Relaxed structures: PdNi

In PdNi, the spins of the Ni atoms were started parallel, alternating in sign from one plane of Ni to the next, or absent. Indices refer to the conventional cell of the ordered crystal (Pmmn). On the cubic axes of the simpler crystal in which Ni and Pd aren't told apart, (010) is of the type {100} and (110) is of the type {111}. The atoms, the lattice and the sizes of the moments relaxed in each state.

PdNi (Pmmn), spins ferromagnetic, relaxed in PBE (Quantum ESPRESSO):
{"group": "Pmmn", "origin": 2, "cell": {"a": 2.703, "b": 3.643, "c": 5.408}, "sites": [["Ni", "2a", 0.25, 0.25, 0.8862], ["Pd", "2a", 0.25, 0.25, 0.3575]]}

PdNi (Pmmn), spins alternating (010) planes, relaxed in PBE (Quantum ESPRESSO):
{"group": "Pmmn", "origin": 2, "cell": {"a": 2.703, "b": 3.62, "c": 5.422}, "sites": [["Ni", "2a", 0.25, 0.25, 0.1146], ["Pd", "2a", 0.25, 0.25, 0.6426]]}

PdNi (started in Pmmn), spins alternating (110) planes, relaxed in PBE (Quantum ESPRESSO):
{"group": "P2/c", "cell": {"a": 2.717, "b": 5.452, "c": 4.493, "beta": 127.08}, "sites": [["Ni", "2e", 0, 0.1128, 0.25], ["Pd", "2e", 0, 0.3569, 0.75]]}

PdNi (Pmmn), no spin, relaxed in PBE (Quantum ESPRESSO):
{"group": "Pmmn", "origin": 2, "cell": {"a": 2.713, "b": 3.534, "c": 5.52}, "sites": [["Ni", "2a", 0.25, 0.25, 0.8893], ["Pd", "2a", 0.25, 0.25, 0.3561]]}
